Relaxed structures: Mo3VTe8

In Mo3VTe8, every Te atom was replaced by S or Se. Each began in the structure of Mo3VTe8, and the atoms and the lattice relaxed within its symmetry.

Mo3VTe8 (Imm2), relaxed in rev-vdW-DF2 (VASP):
{"group": "Imm2", "cell": {"a": 3.55, "b": 27.48, "c": 6.157}, "sites": [["Mo", "2b", 0, 0.5, 0.3267], ["Mo", "4d", 0, 0.2499, 0.666], ["Te", "4d", 0, 0.0656, 0.663], ["Te", "4d", 0, 0.1843, 0.3322], ["Te", "4d", 0, 0.3158, 0.3334], ["Te", "4d", 0, 0.437, 0.6713], ["V", "2a", 0, 0, 0.3414]]}

Mo3VS8 (Imm2), relaxed in r2SCAN+rVV10 (VASP):
{"group": "Imm2", "cell": {"a": 3.175, "b": 24.419, "c": 5.507}, "sites": [["Mo", "2b", 0, 0.5, 0.6642], ["Mo", "4d", 0, 0.2499, 0.3341], ["S", "4d", 0, 0.0619, 0.3391], ["S", "4d", 0, 0.1865, 0.6677], ["S", "4d", 0, 0.3137, 0.6671], ["S", "4d", 0, 0.4389, 0.3255], ["V", "2a", 0, 0, 0.6688]]}

Mo3VS8 (Imm2), relaxed in rev-vdW-DF2 (VASP):
{"group": "Imm2", "cell": {"a": 3.167, "b": 24.226, "c": 5.493}, "sites": [["Mo", "2b", 0, 0.5, 0.3348], ["Mo", "4d", 0, 0.2499, 0.6659], ["S", "4d", 0, 0.0631, 0.6608], ["S", "4d", 0, 0.1854, 0.3323], ["S", "4d", 0, 0.3147, 0.333], ["S", "4d", 0, 0.438, 0.6744], ["V", "2a", 0, 0, 0.3325]]}

Mo3VSe8 (Imm2), relaxed in r2SCAN+rVV10 (VASP):
{"group": "Imm2", "cell": {"a": 3.313, "b": 25.853, "c": 5.751}, "sites": [["Mo", "2b", 0, 0.5, 0.3347], ["Mo", "4d", 0, 0.2499, 0.6664], ["Se", "4d", 0, 0.0627, 0.661], ["Se", "4d", 0, 0.186, 0.3328], ["Se", "4d", 0, 0.3141, 0.3335], ["Se", "4d", 0, 0.4381, 0.6733], ["V", "2a", 0, 0, 0.3312]]}

Mo3VSe8 (Imm2), relaxed in rev-vdW-DF2 (VASP):
{"group": "Imm2", "cell": {"a": 3.306, "b": 25.655, "c": 5.736}, "sites": [["Mo", "2b", 0, 0.5, 0.3326], ["Mo", "4d", 0, 0.2499, 0.6664], ["Se", "4d", 0, 0.0641, 0.661], ["Se", "4d", 0, 0.1848, 0.3327], ["Se", "4d", 0, 0.3153, 0.3336], ["Se", "4d", 0, 0.4373, 0.6731], ["V", "2a", 0, 0, 0.3339]]}
